Relaxed structures: Zn

Biaxial strain was applied to pure Zn in the (11-20) plane. Positive strain is tensile. The atoms and the rest of the lattice relaxed, so that the only stress is the imposed one.

Zn (P63/mmc), relaxed in vdW-DF (SIESTA):
{"group": "P6_3/mmc", "cell": {"a": 2.694, "c": 4.897}, "sites": [["Zn", "2c", "1/3", "2/3", 0.25]]}

Zn (P63/mmc), +0.75% biaxial strain in the (11-20) plane, relaxed in PBEsol (GPAW):
{"group": "Cmcm", "cell": {"a": 2.602, "b": 4.553, "c": 4.807}, "sites": [["Zn", "4c", 0, 0.3331, 0.25]]}

Zn (P63/mmc), +0.75% biaxial strain in the (11-20) plane, relaxed in vdW-DF (SIESTA):
{"group": "Cmcm", "cell": {"a": 2.674, "b": 4.701, "c": 4.934}, "sites": [["Zn", "4c", 0, 0.3324, 0.25]]}

Zn (P63/mmc), +1.5% biaxial strain in the (11-20) plane, relaxed in PBEsol (GPAW):
{"group": "Cmcm", "cell": {"a": 2.595, "b": 4.587, "c": 4.843}, "sites": [["Zn", "4c", 0, 0.3326, 0.25]]}

Zn (P63/mmc), +1.5% biaxial strain in the (11-20) plane, relaxed in vdW-DF (SIESTA):
{"group": "Cmcm", "cell": {"a": 2.659, "b": 4.736, "c": 4.971}, "sites": [["Zn", "4c", 0, 0.3278, 0.25]]}

Zn (P63/mmc), +2.25% biaxial strain in the (11-20) plane, relaxed in PBEsol (GPAW):
{"group": "Cmcm", "cell": {"a": 2.587, "b": 4.621, "c": 4.879}, "sites": [["Zn", "4c", 0, 0.3314, 0.25]]}

Zn (P63/mmc), +2.25% biaxial strain in the (11-20) plane, relaxed in LDA (VASP):
{"group": "Cmcm", "cell": {"a": 2.553, "b": 4.567, "c": 4.836}, "sites": [["Zn", "4c", 0, 0.3314, 0.25]]}

Zn (P63/mmc), +2.25% biaxial strain in the (11-20) plane, relaxed in r2SCAN (GPAW):
{"group": "Cmcm", "cell": {"a": 2.597, "b": 4.639, "c": 4.936}, "sites": [["Zn", "4c", 0, 0.3322, 0.25]]}

Zn (P63/mmc), +2.25% biaxial strain in the (11-20) plane, relaxed in vdW-DF (SIESTA):
{"group": "Cmcm", "cell": {"a": 2.65, "b": 4.771, "c": 5.007}, "sites": [["Zn", "4c", 0, 0.3304, 0.25]]}

Zn (P63/mmc), +2.25% biaxial strain in the (11-20) plane, other dimensions held, relaxed in PBEsol (GPAW):
{"group": "Cmcm", "cell": {"a": 2.609, "b": 4.621, "c": 4.879}, "sites": [["Zn", "4c", 0, 0.3313, 0.25]]}

Zn (P63/mmc), +2.25% biaxial strain in the (11-20) plane, other dimensions held, relaxed in vdW-DF (SIESTA):
{"group": "Cmcm", "cell": {"a": 2.694, "b": 4.771, "c": 5.007}, "sites": [["Zn", "4c", 0, 0.3319, 0.25]]}
